Computed properties of Al3Ge2 (P4/mbm)

Al3Ge2 was derived from Hf3Ge2 (P4/mbm) by replacing Hf by Al.

r2SCAN: meta-GGA DFT (VASP), gave the structure
PBE: plane-wave DFT (GPAW), relaxed for itself
PET-OMat-S: machine-learned potential, relaxed for itself
PBEsol: plane-wave DFT (VASP), relaxed for itself

Computing times, on virtual CPUs of a shared server
Method | k-points | One run
r2SCAN (VASP) | 5×5×9 | not given
r2SCAN (GPAW) | 5×5×9 | 82 s on 2 CPUs
PBE (GPAW) | 5×5×9 | 37 s on 2 CPUs
PBEsol (VASP) | 5×5×9 | not given
MS2 (GPAW) | 5×5×9 | 1.8 min on 2 CPUs
PET-OMat-S | n/a | under 1 s on 1 CPU
One run is the wall time to compute the 10-atom cell from scratch, at fixed geometry with those k-points, plus any analysis of its bands, orbitals and charges, which differs between methods.

The cell's proportions changed by 27% as it relaxed. A machine-learned potential finds that this structure, once disturbed, distorts and gains at least 43 meV per atom. The density of states is a broadened average over interpolated bands, and can be 20% or more from the value at the Fermi level itself.

{"space_group": "P4/mbm (No. 127)", "abc_angstrom": [7.565, 7.565, 3.05], "angles": [90, 90, 90], "sites": [["Ge", "4g", 0.1634, 0.3366, 0], ["Al", "2a", 0, 0, 0], ["Al", "4h", 0.3648, 0.1352, 0.5]]}

Method | Formation energy (eV/atom) | Volume per atom (Å³) | Density of states at E_F (states/eV per atom)
r2SCAN | 0.270 | 17.46 | 0.39
PBE | 0.176 | 18.21 | 0.45
PET-OMat-S | 0.173 | 18.22 | n/a
PBEsol | 0.140 | 17.68 | 0.43

It has no band gap in r2SCAN, and the states at the Fermi level are mainly Ge p, Al p and Al s. With 6×6×12 k-points in place of 5×5×9, r2SCAN gives a density of states at E_F of 0.33 states/eV per atom.

At 0 K, PBE finds it unstable against strain. In r2SCAN it is unstable against its elements.